Computed properties of WTiS4 (Imma)

This crystal was built from WSnS4 (Imma; itself made from SnS2 by substitution) by replacing Sn by Ti.

How was it computed?
We optimised the atoms and lattice with plane-wave r2SCAN in our DFT code, keeping the symmetry. For comparison we relaxed it with PBEsol (our DFT code), the machine-learned potential PET-OMAD-S and r2SCAN+D3(BJ) (our DFT code).

Computing times, on virtual CPUs of a shared Intel Xeon (Granite Rapids) server
Method | k-points | One run
r2SCAN (our DFT code) | 6×6×6 | 2 min on 1 CPU
r2SCAN (VASP) | 6×6×6 | not given
PBEsol (our DFT code) | 6×6×6 | 94 s on 1 CPU
r2SCAN+D3(BJ) (our DFT code) | 6×6×6 | 63 s on 1 CPU
PET-OMAD-S | n/a | under 1 s on 1 CPU
One run is the wall time to compute the 12-atom cell from scratch, at fixed geometry with those k-points, plus any analysis of its bands, orbitals and charges, which differs between methods.

A machine-learned potential finds that this structure, once disturbed, distorts and gains at least 36 meV per atom. The formation energy's elemental references include the S8 molecule. The density of states is a broadened average over interpolated bands, and can be 20% or more from the value at the Fermi level itself.

What does the calculation predict?
Property | Method and value
Formation energy (eV/atom) | r2SCAN gives −1.030, PBEsol gives −0.960, PET-OMAD-S gives −0.950, r2SCAN+D3(BJ) gives −1.100
Volume per atom (Å³) | r2SCAN gives 18.71, PBEsol gives 17.62, PET-OMAD-S gives 17.44, r2SCAN+D3(BJ) gives 18.21
Bulk modulus (GPa) | PET-OMAD-S gives 68
Density of states within 0.4 eV of E_F (states/eV per atom) | r2SCAN gives 0.48, PBEsol gives 0.48, r2SCAN+D3(BJ) gives 0.46

It has no band gap in r2SCAN, and the states at the Fermi level are mainly W d, S p and Ti d.

What is known of its stability?
At 0 K, PET-OMAD-S finds it unstable, with imaginary vibration at the zone centre (down to 118i cm⁻¹).

Where are the atoms?
Orthorhombic, Imma (No. 74), with a = 6.657 Å, b = 6.996 Å, c = 9.639 Å
S 8i (0.247, 3/4, 0.000), 8h (0, 0.500, 0.247)
Ti 4b (0, 0, 1/2)
W 4c (1/4, 1/4, 1/4)